Cu8As (I4/mmm)

The starting structure is a calculated one from the Alexandria database (agm003268305).

How was it computed?
r2SCAN: meta-GGA DFT (VASP), gave the structure
MACE-MPA-0: machine-learned potential, relaxed for itself

Computing times, on virtual CPUs of a shared Intel Xeon server
Method | k-points | One run
r2SCAN (VASP) | 10×10×10 | 4.5 min on 8 CPUs
SCAN+rVV10 (VASP) | 10×10×10 | 10 min on 6 CPUs
MACE-MPA-0 | n/a | under 1 s on 1 CPU
One run is the wall time to compute the 9-atom cell from scratch, at fixed geometry with those k-points, plus any analysis of its bands, orbitals and charges, which differs between methods.

The density of states is a broadened average over interpolated bands, and can be 20% or more from the value at the Fermi level itself.

What does the calculation predict?
Property | r2SCAN | MACE-MPA-0
Formation energy (eV/atom) | 0.021 | 0.022
Volume per atom (Å³) | 12.02 | 12.47
Bulk modulus (GPa) | n/a | 124
Density of states at E_F (states/eV per atom) | 0.31 | n/a

It has no band gap in r2SCAN, and the states at the Fermi level are mainly Cu d and Cu p.

What is known of its stability?
At 0 K, MACE-MPA-0 finds no imaginary vibration in a supercell of 72 atoms. In r2SCAN it is unstable against its elements.

Where are the atoms?
data_Cu8As
_symmetry_space_group_name_H-M 'I4/mmm'
_symmetry_Int_Tables_number 139
_cell_length_a 7.677
_cell_length_b 7.677
_cell_length_c 3.671
_cell_angle_alpha 90
_cell_angle_beta 90
_cell_angle_gamma 90
loop_
_atom_site_label
_atom_site_fract_x
_atom_site_fract_y
_atom_site_fract_z
Cu1 0.3305 0.3305 0
Cu2 0 0.3369 0
As1 0 0 0